VNb2WSe8 (Pmm2)

VNb2WSe8 was modelled from TaNb2WSe8 (Pmm2; itself made from WSe2 by substitution) by replacing Ta by V.

Our DFT code relaxed the cell in r2SCAN+D3(BJ), with our DFT code's soft PAW datasets, plane waves to 500 eV, Gaussian smearing of 0.1 eV. That geometry also served for PBEsol+SOC (VASP). A copy was also relaxed with the hybrid HSE06+D3(BJ) (our DFT code) and rVV10 (our DFT code).

Computing times, on virtual CPUs of a shared AMD EPYC server
Method | k-points | One run
r2SCAN+D3(BJ) (our DFT code) | 9×3×5 | 2 min on 4 CPUs
rVV10 (our DFT code) | 9×3×5 | 1.7 min on 2 CPUs
PBEsol+SOC (VASP) | 9×3×5 | not given
OFR2 (VASP) | 9×3×5 | not given
HSE06+D3(BJ) (our DFT code) | 9×3×5 | 2.7 min on 12 CPUs
One run is the wall time to compute the 12-atom cell from scratch, at fixed geometry with those k-points, plus any analysis of its bands, orbitals and charges, which differs between methods.

r2SCAN+D3(BJ) tends to overstate a metal's moments. HSE06+D3(BJ) (our DFT code): In tests on layered crystals, this functional made a layer's own lattice about 1% too small, and put the layers about 3% too close. HSE06+D3(BJ) tends to make a metal's bands too wide and its moments too large, so a GGA is often nearer to measurement. The density of states is a broadened average over interpolated bands, and can be 20% or more from the value at the Fermi level itself. The spins were started parallel, and another order may lie lower.

Orthorhombic, Pmm2 (No. 25), with a = 3.397 Å, b = 12.879 Å, c = 5.875 Å
Se 2g (0, 0.3743, 0.672), 2h (1/2, 0.1284, 0.840), 2h (1/2, 0.3690, 0.164), 2g (0, 0.1249, 0.325)
Nb 1a (0, 0, 0.666), 1b (0, 1/2, 0.325)
V 1c (1/2, 0, 0.165)
W 1d (1/2, 1/2, 0.843)

Property | r2SCAN+D3(BJ) | HSE06+D3(BJ) | rVV10 | PBEsol+SOC
Formation energy (eV/atom) | −0.854 | −0.857 | −0.667 | n/a
Spin moment per atom (μB) | 0.20 | 0.22 | 0.16 | 0.14
Volume per atom (Å³) | 21.42 | 19.85 | 22.18 | n/a
Bulk modulus (GPa) | 47 | n/a | 46 | n/a
Density of states within 0.4 eV of E_F (states/eV per atom) | 0.31 | 0.16 | 0.47 | 0.52
Shear modulus (GPa) | 28 | n/a | 24 | n/a

It has no band gap in r2SCAN+D3(BJ), and the states at the Fermi level are mainly Nb d, W d and Se p. It has none in HSE06+D3(BJ) either. With 12×4×7 k-points in place of 9×3×5, r2SCAN+D3(BJ) gives a spin moment per atom of 0.17 μB.

At 0 K, rVV10 finds no imaginary vibration at the zone centre.